Relaxed structures: AgCoO2

In AgCoO2, one Co atom in 8 was replaced by Mg or Ge. All runs used one cell of 32 atoms, in which the atoms and the lattice relaxed.

Mg substituting for Co in AgCoO2 (P63/mmc), 1 in 8, spin-polarized, relaxed in PBEsol (VASP):
{"group": "P-3m1", "cell": {"a": 5.729, "c": 12.176}, "sites": [["Ag", "2d", "1/3", "2/3", 0.7505], ["Ag", "6i", 0.1678, 0.3356, 0.2494], ["Co", "1a", 0, 0, 0], ["Co", "3e", 0, 0.5, 0], ["Co", "3f", 0, 0.5, 0.5], ["Mg", "1b", 0, 0, 0.5], ["O", "2d", "1/3", "2/3", 0.5782], ["O", "2d", "1/3", "2/3", 0.9232], ["O", "6i", 0.1663, 0.3326, 0.077], ["O", "6i", 0.1766, 0.3531, 0.4197]]}

Ge substituting for Co in AgCoO2 (P63/mmc), 1 in 8, spin-polarized, relaxed in PBEsol (VASP):
{"group": "P-3m1", "cell": {"a": 5.712, "c": 12.317}, "sites": [["Ag", "2d", "1/3", "2/3", 0.7505], ["Ag", "6i", 0.1662, 0.3325, 0.2471], ["Co", "1a", 0, 0, 0], ["Co", "3e", 0, 0.5, 0], ["Co", "3f", 0, 0.5, 0.5], ["Ge", "1b", 0, 0, 0.5], ["O", "2d", "1/3", "2/3", 0.5774], ["O", "2d", "1/3", "2/3", 0.9227], ["O", "6i", 0.1668, 0.3336, 0.0763], ["O", "6i", 0.1677, 0.3353, 0.4213]]}
